Relaxed structures: RbKAu2S2

In RbKAu2S2, a fraction x of the S atoms was replaced by Se. Every composition used one cell of 12 atoms with 4 of these sites, and the atoms and the lattice relaxed.

RbKAu2S2 (Amm2), relaxed in r2SCAN (our DFT code):
{"group": "Amm2", "cell": {"a": 6.666, "b": 6.496, "c": 8.037}, "sites": [["Au", "4c", 0.2505, 0, 0.3759], ["K", "2b", 0.5, 0, 0.7422], ["Rb", "2a", 0, 0, 0.9978], ["S", "2a", 0, 0, 0.5763], ["S", "2b", 0.5, 0, 0.1749]]}

RbKAu2S2 (Amm2), relaxed in LDA (SIESTA):
{"group": "Amm2", "cell": {"a": 6.326, "b": 6.245, "c": 7.907}, "sites": [["Au", "4c", 0.2505, 0, 0.3756], ["K", "2b", 0.5, 0, 0.7433], ["Rb", "2a", 0, 0, 0.9982], ["S", "2a", 0, 0, 0.5898], ["S", "2b", 0.5, 0, 0.1607]]}

Rb2K2Au4SeS3 (Imm2), relaxed in PBEsol (our DFT code) (doubtful: two programs disagree under PBEsol):
{"group": "Imm2", "cell": {"a": 6.486, "b": 13.14, "c": 8.12}, "sites": [["Au", "4d", 0, 0.1303, 0.3745], ["Au", "4d", 0, 0.3768, 0.3743], ["K", "4d", 0, 0.252, 0.7383], ["Rb", "2a", 0, 0, 0.0104], ["Rb", "2b", 0, 0.5, 0.9941], ["S", "2b", 0, 0.5, 0.5769], ["S", "4d", 0, 0.2534, 0.1726], ["Se", "2a", 0, 0, 0.5857]]}

RbKAu2SeS (Amm2), relaxed in LDA (SIESTA):
{"group": "Amm2", "cell": {"a": 6.31, "b": 6.329, "c": 8.146}, "sites": [["Au", "4c", 0.2537, 0, 0.3703], ["K", "2b", 0.5, 0, 0.7377], ["Rb", "2a", 0, 0, 0.0048], ["S", "2b", 0.5, 0, 0.1591], ["Se", "2a", 0, 0, 0.6008]]}

Rb2K2Au4Se3S (Imm2), relaxed in PBEsol (our DFT code) (doubtful: two programs disagree under PBEsol):
{"group": "Imm2", "cell": {"a": 6.575, "b": 13.298, "c": 8.25}, "sites": [["Au", "4d", 0, 0.1201, 0.3739], ["Au", "4d", 0, 0.3729, 0.3748], ["K", "2a", 0, 0, 0.7392], ["K", "2b", 0, 0.5, 0.7283], ["Rb", "4d", 0, 0.2464, 0.0062], ["S", "2a", 0, 0, 0.1722], ["Se", "2b", 0, 0.5, 0.1648], ["Se", "4d", 0, 0.2463, 0.586]]}

RbKAu2Se2 (Amm2), relaxed in r2SCAN (our DFT code):
{"group": "Amm2", "cell": {"a": 6.833, "b": 6.686, "c": 8.295}, "sites": [["Au", "4c", 0.2501, 0, 0.3761], ["K", "2b", 0.5, 0, 0.7326], ["Rb", "2a", 0, 0, 0.0062], ["Se", "2a", 0, 0, 0.5856], ["Se", "2b", 0.5, 0, 0.1666]]}

RbKAu2Se2 (Amm2), relaxed in PBEsol (our DFT code):
{"group": "Amm2", "cell": {"a": 6.701, "b": 6.612, "c": 8.298}, "sites": [["Au", "4c", 0.2496, 0, 0.3761], ["K", "2b", 0.5, 0, 0.7311], ["Rb", "2a", 0, 0, 0.0065], ["Se", "2a", 0, 0, 0.5876], ["Se", "2b", 0.5, 0, 0.1658]]}

RbKAu2Se2 (Amm2), relaxed in LDA (SIESTA):
{"group": "Amm2", "cell": {"a": 6.381, "b": 6.377, "c": 8.259}, "sites": [["Au", "4c", 0.2492, 0, 0.3758], ["K", "2b", 0.5, 0, 0.7329], ["Rb", "2a", 0, 0, 0.0056], ["Se", "2a", 0, 0, 0.604], ["Se", "2b", 0.5, 0, 0.1491]]}
